Monoclinic CoZn2Se2O9 from first principles

The starting structure is that of Zn3S2O9 (P21/m), with the Zn on one of its sites replaced by Co, and S replaced by Se.

VASP relaxed the atoms and the lattice in PBE+U, with PBE PAW potentials (O, Co, Zn, Se), a 520 eV cutoff, Gaussian smearing of 0.05 eV, U = 3.32 eV on Co d and 3×3×3 k-points along the computed cell's own vectors. r2SCAN was run once at that geometry, with no U, from the same starting spins. The spins are collinear and spin–orbit coupling is left out, so no moment has an orbital part. An atom's moment is the part within a sphere round it, so the atoms' moments needn't add up to the cell's. In a test, such moments on V to Ni lay typically 0.2 to 0.4 μB from measured ordered moments. In a test, a search of spin orders like the one below ended with antiparallel spins for three in four known antiferromagnets, and with parallel ones for seven in eight ferromagnets.

Computing times, on virtual CPUs of a shared Intel Xeon server
Method | k-points | Work | Runs | Total CPU time
PBE+U (VASP) | 3×3×3 | 1 cell of 28 atoms, relaxed | 22 | 7.7 h
r2SCAN (VASP) | 3×3×3 | 1 cell of 28 atoms, fixed geometry | 1 | 64 min
A total includes any relaxation, mostly from another method's geometry, and further runs for band edges, spin states, other properties or references, whose cells and meshes can differ.

The PBE+U formation energy is against the pure elements, each relaxed by the same method but with no U on Co. It includes the fitted corrections of Wang et al. (2021) that the Materials Project uses: −0.687 eV for each O and −1.638 eV for each Co. In a test on known compounds, such values lay typically 0.05 eV per atom from measured enthalpies, and over 0.18 in one case of ten. It doesn't show whether the crystal is stable against other compounds.

The crystal is monoclinic, P21/m (No. 11), with a = 7.768 Å, b = 6.914 Å, c = 8.319 Å, β = 117.7°. These and the sites are of the conventional cell, and the computed one has 28 atoms.

Element | Site | Position | Spin moment in PBE+U (μB) | Spin moment in r2SCAN (μB)
O | 2e | 0.8860, 1/4, 0.0074 | 0.05 | 0.07
O | 4f | 0.3120, 0.0558, 0.2086 | 0.01 | 0.01
O | 4f | 0.0694, 0.0557, 0.7677 | 0.02 | 0.03
O | 2e | 0.6283, 1/4, 0.2304 | 0.03 | 0.04
O | 2e | 0.5695, 1/4, 0.5216 | 0.00 | 0.00
O | 2e | 0.1133, 1/4, 0.4964 | 0.02 | 0.03
O | 2e | 0.4046, 1/4, 0.8394 | 0.01 | 0.01
Co | 2e | 0.8871, 1/4, 0.2482 | 2.71 | 2.66
Zn | 2a | 0, 0, 0 | 0.00 | 0.00
Zn | 2e | 0.3761, 3/4, 0.2181 | 0.01 | 0.01
Se | 2e | 0.4580, 1/4, 0.2975 | 0.01 | 0.02
Se | 2e | 0.1633, 1/4, 0.7140 | 0.01 | 0.02

Net spin moment of the 28-atom cell: PBE+U gives 6.00 μB, r2SCAN gives 6.00 μB
Formation energy: PBE+U gives −1.337 eV/atom
Volume: PBE+U gives 14.13 Å³ per atom

In PBE+U the state given has parallel spins, and a gap at the computed k-points. Its spins started with sizes of 4 μB on Co. The crystal was first relaxed from a start with parallel spins, and one other pattern of signs was then tried at that geometry. The first state is the one given. The other had antiparallel spins that cancel, and lay within 1 meV per atom of Co of it, above or below. So small a difference leaves the true order open. The relaxation kept the symmetry of the atoms and their starting spins. Any distortions of under 0.02 Å were then averaged out.